Relaxed structures: RhIn

The amount of Zr in RhIn was varied, by putting it in place of one In atom in cells of 54, 32 and 16 atoms. In each cell the atoms and the lattice relaxed.

RhIn (Pm-3m), relaxed in optB88-vdW (CP2K):
{"group": "Pm-3m", "cell": {"a": 3.253}, "sites": [["In", "1b", 0.5, 0.5, 0.5], ["Rh", "1a", 0, 0, 0]]}

Zr substituting for In in RhIn (Pm-3m), 3.7% Zr, relaxed in r2SCAN (our DFT code):
{"group": "Pm-3m", "cell": {"a": 9.619}, "sites": [["In", "6e", 0, 0, 0.3334], ["In", "8g", 0.3336, 0.3336, 0.3336], ["In", "12i", 0, 0.3334, 0.3334], ["Rh", "1b", 0.5, 0.5, 0.5], ["Rh", "6f", 0.1668, 0.5, 0.5], ["Rh", "8g", 0.1662, 0.1662, 0.1662], ["Rh", "12j", 0.1674, 0.1674, 0.5], ["Zr", "1a", 0, 0, 0]]}

Zr substituting for In in RhIn (Pm-3m), 3.7% Zr, relaxed in PBEsol (our DFT code):
{"group": "Pm-3m", "cell": {"a": 9.573}, "sites": [["In", "6e", 0, 0, 0.3332], ["In", "8g", 0.3336, 0.3336, 0.3336], ["In", "12i", 0, 0.3334, 0.3334], ["Rh", "1b", 0.5, 0.5, 0.5], ["Rh", "6f", 0.1668, 0.5, 0.5], ["Rh", "8g", 0.1662, 0.1662, 0.1662], ["Rh", "12j", 0.1673, 0.1673, 0.5], ["Zr", "1a", 0, 0, 0]]}

Zr substituting for In in RhIn (Pm-3m), 3.7% Zr, relaxed in r2SCAN+SOC (our DFT code):
{"group": "Pm-3m", "cell": {"a": 9.619}, "sites": [["In", "6e", 0, 0, 0.3334], ["In", "8g", 0.3336, 0.3336, 0.3336], ["In", "12i", 0, 0.3334, 0.3334], ["Rh", "1b", 0.5, 0.5, 0.5], ["Rh", "6f", 0.1667, 0.5, 0.5], ["Rh", "8g", 0.1663, 0.1663, 0.1663], ["Rh", "12j", 0.1674, 0.1674, 0.5], ["Zr", "1a", 0, 0, 0]]}

Zr substituting for In in RhIn (Pm-3m), 3.7% Zr, relaxed in HSE06 (our DFT code):
{"group": "Pm-3m", "cell": {"a": 9.599}, "sites": [["In", "6e", 0, 0, 0.3335], ["In", "8g", 0.3335, 0.3335, 0.3335], ["In", "12i", 0, 0.3332, 0.3332], ["Rh", "1b", 0.5, 0.5, 0.5], ["Rh", "6f", 0.1667, 0.5, 0.5], ["Rh", "8g", 0.1658, 0.1658, 0.1658], ["Rh", "12j", 0.1674, 0.1674, 0.5], ["Zr", "1a", 0, 0, 0]]}

Zr substituting for In in RhIn (Pm-3m), 6.25% Zr, relaxed in r2SCAN (our DFT code):
{"group": "Fm-3m", "cell": {"a": 12.831}, "sites": [["In", "4b", 0, 0, 0.5], ["In", "8c", 0.25, 0.25, 0.25], ["In", "24d", 0, 0.25, 0.25], ["In", "24e", 0, 0, 0.2496], ["Rh", "32f", 0.1249, 0.1249, 0.1249], ["Rh", "32f", 0.1251, 0.1251, 0.3749], ["Zr", "4a", 0, 0, 0]]}

Zr substituting for In in RhIn (Pm-3m), 6.25% Zr, relaxed in PBEsol (our DFT code):
{"group": "Fm-3m", "cell": {"a": 12.768}, "sites": [["In", "4b", 0, 0, 0.5], ["In", "8c", 0.25, 0.25, 0.25], ["In", "24d", 0, 0.25, 0.25], ["In", "24e", 0, 0, 0.2493], ["Rh", "32f", 0.1249, 0.1249, 0.1249], ["Rh", "32f", 0.125, 0.125, 0.375], ["Zr", "4a", 0, 0, 0]]}

Zr substituting for In in RhIn (Pm-3m), 6.25% Zr, relaxed in r2SCAN+SOC (our DFT code):
{"group": "Fm-3m", "cell": {"a": 12.831}, "sites": [["In", "4b", 0, 0, 0.5], ["In", "8c", 0.25, 0.25, 0.25], ["In", "24d", 0, 0.25, 0.25], ["In", "24e", 0, 0, 0.2495], ["Rh", "32f", 0.1249, 0.1249, 0.1249], ["Rh", "32f", 0.1251, 0.1251, 0.3749], ["Zr", "4a", 0, 0, 0]]}

Zr substituting for In in RhIn (Pm-3m), 6.25% Zr, relaxed in HSE06 (our DFT code):
{"group": "Fm-3m", "cell": {"a": 12.803}, "sites": [["In", "4b", 0, 0, 0.5], ["In", "8c", 0.25, 0.25, 0.25], ["In", "24d", 0, 0.25, 0.25], ["In", "24e", 0, 0, 0.2496], ["Rh", "32f", 0.1246, 0.1246, 0.1246], ["Rh", "32f", 0.1251, 0.1251, 0.3749], ["Zr", "4a", 0, 0, 0]]}

Zr substituting for In in RhIn (Pm-3m), 12.5% Zr, relaxed in r2SCAN (our DFT code):
{"group": "Pm-3m", "cell": {"a": 6.423}, "sites": [["In", "1b", 0.5, 0.5, 0.5], ["In", "3c", 0, 0.5, 0.5], ["In", "3d", 0, 0, 0.5], ["Rh", "8g", 0.2498, 0.2498, 0.2498], ["Zr", "1a", 0, 0, 0]]}

Zr substituting for In in RhIn (Pm-3m), 12.5% Zr, relaxed in PBEsol (our DFT code):
{"group": "Pm-3m", "cell": {"a": 6.39}, "sites": [["In", "1b", 0.5, 0.5, 0.5], ["In", "3c", 0, 0.5, 0.5], ["In", "3d", 0, 0, 0.5], ["Rh", "8g", 0.2498, 0.2498, 0.2498], ["Zr", "1a", 0, 0, 0]]}

Zr substituting for In in RhIn (Pm-3m), 12.5% Zr, relaxed in LDA (GPAW):
{"group": "Pm-3m", "cell": {"a": 6.339}, "sites": [["In", "1b", 0.5, 0.5, 0.5], ["In", "3c", 0, 0.5, 0.5], ["In", "3d", 0, 0, 0.5], ["Rh", "8g", 0.2499, 0.2499, 0.2499], ["Zr", "1a", 0, 0, 0]]}

Zr substituting for In in RhIn (Pm-3m), 12.5% Zr, relaxed in r2SCAN+SOC (our DFT code):
{"group": "Pm-3m", "cell": {"a": 6.423}, "sites": [["In", "1b", 0.5, 0.5, 0.5], ["In", "3c", 0, 0.5, 0.5], ["In", "3d", 0, 0, 0.5], ["Rh", "8g", 0.2498, 0.2498, 0.2498], ["Zr", "1a", 0, 0, 0]]}

Zr substituting for In in RhIn (Pm-3m), 12.5% Zr, relaxed in HSE06 (our DFT code):
{"group": "Pm-3m", "cell": {"a": 6.408}, "sites": [["In", "1b", 0.5, 0.5, 0.5], ["In", "3c", 0, 0.5, 0.5], ["In", "3d", 0, 0, 0.5], ["Rh", "8g", 0.2492, 0.2492, 0.2492], ["Zr", "1a", 0, 0, 0]]}

Zr substituting for In in RhIn (Pm-3m), 12.5% Zr, relaxed in optB88-vdW (CP2K):
{"group": "Pm-3m", "cell": {"a": 6.512}, "sites": [["In", "1b", 0.5, 0.5, 0.5], ["In", "3c", 0, 0.5, 0.5], ["In", "3d", 0, 0, 0.5], ["Rh", "8g", 0.2493, 0.2493, 0.2493], ["Zr", "1a", 0, 0, 0]]}
